Relaxed structures: Ti2TaNbRu4

In Ti2TaNbRu4, one Ta atom in 4 was replaced by Hf or Bi. All runs used one cell of 32 atoms, in which the atoms and the lattice relaxed.

Hf substituting for Ta in Ti2TaNbRu4 (P4/mmm), 1 in 4, relaxed in PBEsol:
{"group": "I4/mmm", "cell": {"a": 8.767, "c": 12.399}, "sites": [["Hf", "2b", 0, 0, 0.5], ["Nb", "8f", 0.25, 0.25, 0.25], ["Ru", "16n", 0, 0.2497, 0.124], ["Ru", "16n", 0, 0.2527, 0.3744], ["Ta", "2a", 0, 0, 0], ["Ta", "4c", 0, 0.5, 0], ["Ti", "4d", 0, 0.5, 0.25], ["Ti", "4e", 0, 0, 0.2489], ["Ti", "8h", 0.2491, 0.2491, 0]]}

Bi substituting for Ta in Ti2TaNbRu4 (P4/mmm), 1 in 4, relaxed in PBEsol:
{"group": "I4/mmm", "cell": {"a": 8.786, "c": 12.415}, "sites": [["Bi", "2b", 0, 0, 0.5], ["Nb", "8f", 0.25, 0.25, 0.25], ["Ru", "16n", 0, 0.2506, 0.1245], ["Ru", "16n", 0, 0.2543, 0.3737], ["Ta", "2a", 0, 0, 0], ["Ta", "4c", 0, 0.5, 0], ["Ti", "4d", 0, 0.5, 0.25], ["Ti", "4e", 0, 0, 0.245], ["Ti", "8h", 0.2455, 0.2455, 0]]}
